Orthorhombic Ba2Hf13O22 from first principles

This crystal was derived from Ba2Ti13O22 (Cmce) by replacing Ti by Hf.

How was it computed?
We optimised the atoms and lattice with plane-wave r2SCAN in our DFT code, keeping the symmetry. For comparison we relaxed it with the machine-learned potential PET-OMat-S.

Computing times, on virtual CPUs of a shared AMD EPYC server
Method | k-points | One run
r2SCAN (our DFT code) | 5×5×3 | 3.4 min on 12 CPUs
r2SCAN (VASP) | 5×5×3 | not given
MS0 (VASP) | 5×5×3 | not given
r2SCAN+rVV10 (our DFT code) | 5×5×3 | 2.2 min on 12 CPUs
HSE06 (our DFT code) | 3×3×1 | 3.8 min on 16 CPUs
N12-SX (VASP) | 3×3×1 | not given
PET-OMat-S | n/a | under 1 s on 1 CPU
One run is the wall time to compute the 74-atom cell from scratch, at fixed geometry with those k-points, plus any analysis of its bands, orbitals and charges, which differs between methods.

The density of states is a broadened average over interpolated bands, and can be 20% or more from the value at the Fermi level itself.

Where are the atoms?
Orthorhombic, Cmce (No. 64), with a = 12.392 Å, b = 10.730 Å, c = 14.612 Å
O 16g (0.3830, 0.0930, 0.0799), 16g (0.1256, 0.2486, 0.2531), 8f (0, 0.3374, 0.4018), 16g (0.1153, 0.0951, 0.0817), 8e (1/4, 0.0204, 1/4), 16g (0.2429, 0.3443, 0.0886), 8f (0, 0.4965, 0.2461)
Hf 16g (0.1328, 0.4258, 0.3291), 8d (0.2532, 0, 0), 16g (0.2475, 0.1725, 0.1510), 4a (0, 0, 0), 8f (0, 0.1565, 0.3311)
Ba 8f (0, 0.3309, 0.0841)

What is known of its stability?
At 0 K, PET-OMat-S finds it unstable, with imaginary vibration at the zone centre (down to 47i cm⁻¹).

What does the calculation predict?
Property | r2SCAN | PET-OMat-S
Formation energy (eV/atom) | −3.171 | n/a
Volume per atom (Å³) | 13.13 | 13.29
Density of states within 0.4 eV of E_F (states/eV per atom) | 0.27 | n/a

It has no band gap in r2SCAN, and the states at the Fermi level are mainly Hf d.